Relaxed structures: Ti2IrSi2

In Ti2IrSi2, one Ir atom in 8 was replaced by Co or Au. All runs used one cell of 40 atoms, in which the atoms and the lattice relaxed.

Ti2IrSi2 (P4/mbm), relaxed in HISS:
{"group": "P4/mbm", "cell": {"a": 6.046, "c": 3.893}, "sites": [["Ir", "2b", 0, 0, 0.5], ["Si", "4h", 0.1375, 0.6375, 0.5], ["Ti", "4g", 0.1625, 0.3375, 0]]}

Co substituting for Ir in Ti2IrSi2 (P4/mbm), 1 in 8, relaxed in r2SCAN:
{"group": "I4/m", "cell": {"a": 8.6, "c": 15.635}, "sites": [["Co", "2a", 0, 0, 0], ["Ir", "2b", 0, 0, 0.5], ["Ir", "4c", 0, 0.5, 0], ["Ir", "4d", 0, 0.5, 0.25], ["Ir", "4e", 0, 0, 0.2494], ["Si", "8h", 0.1074, 0.7587, 0], ["Si", "8h", 0.1158, 0.7497, 0.5], ["Si", "16i", 0.1132, 0.75, 0.2511], ["Ti", "16i", 0.0856, 0.2475, 0.1249], ["Ti", "16i", 0.0863, 0.2532, 0.3764]]}

Co substituting for Ir in Ti2IrSi2 (P4/mbm), 1 in 8, relaxed in PBEsol:
{"group": "I4/m", "cell": {"a": 8.584, "c": 15.481}, "sites": [["Co", "2a", 0, 0, 0], ["Ir", "2b", 0, 0, 0.5], ["Ir", "4c", 0, 0.5, 0], ["Ir", "4d", 0, 0.5, 0.25], ["Ir", "4e", 0, 0, 0.2496], ["Si", "8h", 0.1072, 0.7587, 0], ["Si", "8h", 0.1157, 0.7497, 0.5], ["Si", "16i", 0.1131, 0.75, 0.2511], ["Ti", "16i", 0.0854, 0.2475, 0.1251], ["Ti", "16i", 0.0861, 0.2532, 0.3764]]}

Co substituting for Ir in Ti2IrSi2 (P4/mbm), 1 in 8, relaxed in HSE06:
{"group": "I4/m", "cell": {"a": 8.559, "c": 15.61}, "sites": [["Co", "2a", 0, 0, 0], ["Ir", "2b", 0, 0, 0.5], ["Ir", "4c", 0, 0.5, 0], ["Ir", "4d", 0, 0.5, 0.25], ["Ir", "4e", 0, 0, 0.2493], ["Si", "8h", 0.1062, 0.7594, 0], ["Si", "8h", 0.1151, 0.7497, 0.5], ["Si", "16i", 0.1127, 0.75, 0.2511], ["Ti", "16i", 0.0868, 0.2477, 0.1248], ["Ti", "16i", 0.0873, 0.2531, 0.3766]]}

Co substituting for Ir in Ti2IrSi2 (P4/mbm), 1 in 8, relaxed in HISS:
{"group": "I4/m", "cell": {"a": 8.516, "c": 15.555}, "sites": [["Co", "2a", 0, 0, 0], ["Ir", "2b", 0, 0, 0.5], ["Ir", "4c", 0, 0.5, 0], ["Ir", "4d", 0, 0.5, 0.25], ["Ir", "4e", 0, 0, 0.2493], ["Si", "8h", 0.106, 0.7599, 0], ["Si", "8h", 0.1152, 0.7496, 0.5], ["Si", "16i", 0.1129, 0.75, 0.2511], ["Ti", "16i", 0.087, 0.2477, 0.1248], ["Ti", "16i", 0.0876, 0.2532, 0.3767]]}

Au substituting for Ir in Ti2IrSi2 (P4/mbm), 1 in 8, relaxed in r2SCAN:
{"group": "I4/m", "cell": {"a": 8.662, "c": 15.616}, "sites": [["Au", "2a", 0, 0, 0], ["Ir", "2b", 0, 0, 0.5], ["Ir", "4c", 0, 0.5, 0], ["Ir", "4d", 0, 0.5, 0.25], ["Ir", "4e", 0, 0, 0.2473], ["Si", "8h", 0.1117, 0.7505, 0.5], ["Si", "8h", 0.1174, 0.7434, 0], ["Si", "16i", 0.1132, 0.7501, 0.2495], ["Ti", "16i", 0.0863, 0.2483, 0.3743], ["Ti", "16i", 0.0876, 0.2536, 0.125]]}

Au substituting for Ir in Ti2IrSi2 (P4/mbm), 1 in 8, relaxed in PBEsol:
{"group": "I4/m", "cell": {"a": 8.646, "c": 15.452}, "sites": [["Au", "2a", 0, 0, 0], ["Ir", "2b", 0, 0, 0.5], ["Ir", "4c", 0, 0.5, 0], ["Ir", "4d", 0, 0.5, 0.25], ["Ir", "4e", 0, 0, 0.2473], ["Si", "8h", 0.1115, 0.7505, 0.5], ["Si", "8h", 0.1173, 0.7437, 0], ["Si", "16i", 0.113, 0.7501, 0.2495], ["Ti", "16i", 0.086, 0.2484, 0.3743], ["Ti", "16i", 0.0872, 0.2535, 0.1249]]}

Au substituting for Ir in Ti2IrSi2 (P4/mbm), 1 in 8, relaxed in HSE06:
{"group": "I4/m", "cell": {"a": 8.622, "c": 15.596}, "sites": [["Au", "2a", 0, 0, 0], ["Ir", "2b", 0, 0, 0.5], ["Ir", "4c", 0, 0.5, 0], ["Ir", "4d", 0, 0.5, 0.25], ["Ir", "4e", 0, 0, 0.2474], ["Si", "8h", 0.1111, 0.7505, 0.5], ["Si", "8h", 0.117, 0.7433, 0], ["Si", "16i", 0.1125, 0.7501, 0.2495], ["Ti", "16i", 0.0877, 0.2483, 0.3744], ["Ti", "16i", 0.0891, 0.2536, 0.125]]}

Au substituting for Ir in Ti2IrSi2 (P4/mbm), 1 in 8, relaxed in HISS:
{"group": "I4/m", "cell": {"a": 8.578, "c": 15.553}, "sites": [["Au", "2a", 0, 0, 0], ["Ir", "2b", 0, 0, 0.5], ["Ir", "4c", 0, 0.5, 0], ["Ir", "4d", 0, 0.5, 0.25], ["Ir", "4e", 0, 0, 0.2475], ["Si", "8h", 0.1113, 0.7504, 0.5], ["Si", "8h", 0.1169, 0.7433, 0], ["Si", "16i", 0.1125, 0.7501, 0.2494], ["Ti", "16i", 0.0879, 0.2482, 0.3744], ["Ti", "16i", 0.0896, 0.2536, 0.125]]}
